Tetragonal Zn5GaSn from first principles

Zn5GaSn was modelled from Mg5GaSn (P4/mmm) by replacing Mg by Zn.

How was it computed?
Structure relaxed by r2SCAN in our DFT code. Relaxed separately: the hybrid HSE06 (our DFT code), PBEsol (our DFT code) and the machine-learned potential PET-OMAD-S.

Computing times, on virtual CPUs of a shared AMD EPYC server
Method | k-points | One run
r2SCAN (our DFT code) | 8×8×6 | 51 s on 1 CPU
r2SCAN (VASP) | 8×8×6 | not given
PBEsol (our DFT code) | 8×8×6 | 41 s on 1 CPU
r2SCAN+SOC (our DFT code) | 8×8×6 | 93 s on 1 CPU
OFR2 (VASP) | 8×8×6 | not given
HSE06 (our DFT code) | 7×7×5 | 45 s on 4 CPUs
PET-OMAD-S | n/a | under 1 s on 1 CPU
One run is the wall time to compute the 7-atom cell from scratch, at fixed geometry with those k-points, plus any analysis of its bands, orbitals and charges, which differs between methods.

A machine-learned potential finds that this structure, once disturbed, distorts and gains at least 24 meV per atom. HSE06 tends to make a metal's bands too wide and its moments too large, so a GGA is often nearer to measurement. The density of states is a broadened average over interpolated bands, and can be 20% or more from the value at the Fermi level itself.

Where are the atoms?
data_Zn5GaSn
_symmetry_space_group_name_H-M 'P4/mmm'
_symmetry_Int_Tables_number 123
_cell_length_a 4.092
_cell_length_b 4.092
_cell_length_c 7.412
_cell_angle_alpha 90
_cell_angle_beta 90
_cell_angle_gamma 90
loop_
_atom_site_label
_atom_site_fract_x
_atom_site_fract_y
_atom_site_fract_z
Zn1 0 0 0
Zn2 0 0.5 0.2875
Ga1 0 0 0.5
Sn1 0.5 0.5 0

What does the calculation predict?
Formation energy (eV/atom): r2SCAN gives 0.169, HSE06 gives 0.131, PBEsol gives 0.137, PET-OMAD-S gives 0.109
Volume per atom (Å³): r2SCAN gives 17.73, HSE06 gives 18.56, PBEsol gives 17.57, PET-OMAD-S gives 17.45
Density of states at E_F (states/eV per atom): r2SCAN gives 0.32, HSE06 gives 0.32, PBEsol gives 0.33
Highest phonon at Γ (cm⁻¹): HSE06 gives 185, PBEsol gives 188, PET-OMAD-S gives 194

It has no band gap in r2SCAN. It has none in HSE06 either.

What is known of its stability?
At 0 K, HSE06 finds it unstable against strain. In r2SCAN it is unstable against its elements.